Relaxed structures: B2NAs

Biaxial strain was applied to B2NAs in the (001) plane. Positive strain is tensile. Indices refer to the conventional cell of the ordered crystal (C2/m). The atoms and the rest of the lattice relaxed, so that the only stress is the imposed one.

B2NAs (C2/m), -1% biaxial strain in the (001) plane, relaxed in rVV10:
{"group": "C2/m", "cell": {"a": 12.978, "b": 2.636, "c": 5.392, "beta": 106.02}, "sites": [["As", "4i", 0.0988, 0.5, 0.9433], ["B", "4i", 0.1689, 0.5, 0.6282], ["B", "4i", 0.1817, 0, 0.2467], ["N", "4i", 0.1475, 0, 0.4804]]}

B2NAs (C2/m), -2% biaxial strain in the (001) plane, relaxed in rVV10:
{"group": "C2/m", "cell": {"a": 12.849, "b": 2.609, "c": 5.415, "beta": 106.58}, "sites": [["As", "4i", 0.0967, 0.5, 0.9358], ["B", "4i", 0.1683, 0.5, 0.6244], ["B", "4i", 0.1822, 0, 0.2456], ["N", "4i", 0.1459, 0, 0.475]]}

B2NAs (C2/m), -3% biaxial strain in the (001) plane, relaxed in rVV10:
{"group": "C2/m", "cell": {"a": 12.722, "b": 2.583, "c": 5.433, "beta": 106.79}, "sites": [["As", "4i", 0.0954, 0.5, 0.9318], ["B", "4i", 0.1676, 0.5, 0.622], ["B", "4i", 0.1824, 0, 0.2449], ["N", "4i", 0.1445, 0, 0.4715]]}

B2NAs (C2/m), -3% biaxial strain in the (001) plane, other dimensions held, relaxed in rVV10:
{"group": "C2/m", "cell": {"a": 12.739, "b": 2.583, "c": 5.365, "beta": 105.56}, "sites": [["As", "4i", 0.0964, 0.5, 0.9374], ["B", "4i", 0.168, 0.5, 0.626], ["B", "4i", 0.1826, 0, 0.245], ["N", "4i", 0.1454, 0, 0.476]]}
